Tetragonal HfNbSn from first principles

The starting structure is a calculated one from the Alexandria database (agm001832882).

How was it computed?
We optimised the atoms and lattice with plane-wave r2SCAN in our DFT code, keeping the symmetry. For comparison we relaxed it with the hybrid HSE06 (our DFT code).

Computing times, on virtual CPUs of a shared Intel Xeon server
Method | k-points | One run
r2SCAN (our DFT code) | 11×11×11 | 1.8 min on 1 CPU
OFR2 (VASP) | 11×11×11 | not given
r2SCAN+SOC (our DFT code) | 11×11×11 | 3.3 min on 1 CPU
HSE06 (our DFT code) | 10×10×10 | 85 s on 6 CPUs
PBEsol+DMFT (w2dynamics) | 16×16×16 | not given
One run is the wall time to compute the 3-atom cell from scratch, at fixed geometry with those k-points, plus any analysis of its bands, orbitals and charges, which differs between methods. DMFT's k-points and times are for primitive cells, which can have fewer atoms, and one run covers its bands and all the iterations of its loop.

The plasma energy is the unscreened one, from the bands' slopes on the Fermi surface, which was sampled on a fine grid of its own, and not on the k-mesh. It is not the plasmon's energy, which is shifted by transitions between bands. Among metals that have been measured, Drude fits to optical data mostly come within 10% of such values for simple and noble metals. They are up to about 40% lower for transition metals and their compounds, and lower still for strongly correlated ones. The mean over directions is a root mean square. Spin-orbit coupling can matter with Hf: in tests on metals with 5d elements, it lowered the plasma energy by 5% typically and 17% at most. The resistivity is only the part that phonons cause in a perfect, ordered crystal, by the Boltzmann equation with harmonic phonons and no thermal expansion. In tests, half of 74 compounds measured 1.1 to 2 times r2SCAN's value, or 1.2 to 2.1 times PBEsol's, in part from their defects. A quarter measured more, carbides often several times as much, and a few about a third less than was computed. Spin-orbit coupling is left out, and can matter with Hf: in tests with Ta, W, Re, Ir and Pt, leaving it out put the resistivity 4 to 36% low. With a mean free path under about 3 nm a real metal's resistivity begins to saturate. That is left out, and may be why PBEsol puts titanium's and vanadium's about 25% high. Vanadium's is 60% high in r2SCAN, which makes its coupling too strong. The mean over directions is the inverse of the mean conductivity, and is near a polycrystal's value. HSE06 tends to make a metal's bands too wide and its moments too large, so a GGA is often nearer to measurement.

Where are the atoms?
The crystal is tetragonal (I4mm). Its primitive cell in extended XYZ format, in Å:
3
Lattice="0 -3.6207 0 -3.6207 0 0 1.8104 -1.8104 -4.6483" pbc="T T T"
Nb -1.81 -1.81 -1.523
Sn 0 -3.621 -3.023
Hf -1.81 -1.81 -4.642

What does the calculation predict?
Property | Method and value
Formation energy (eV/atom) | r2SCAN gives −0.249, HSE06 gives −0.270
Volume per atom (Å³) | r2SCAN gives 20.31, HSE06 gives 20.22
Resistivity from phonons at 300 K (mean over directions), in μΩ cm | r2SCAN gives 65.7
Drude plasma energy (mean over directions), in eV | r2SCAN gives 3.10

It has no band gap in r2SCAN, and the states at the Fermi level are mainly Nb d and Hf d. It has none in HSE06 either. Dynamical mean-field theory (PBEsol+DMFT in w2dynamics; U = 3 eV and J = 0.48 eV on Nb d) describes the paramagnet at 600 K. Such results depend on U and J. The paramagnet is a Fermi liquid. It has a mass enhancement of 1.1 and no large unscreened d moment.

What is known of its stability?
At 0 K, r2SCAN finds no imaginary vibration in a supercell of 192 atoms.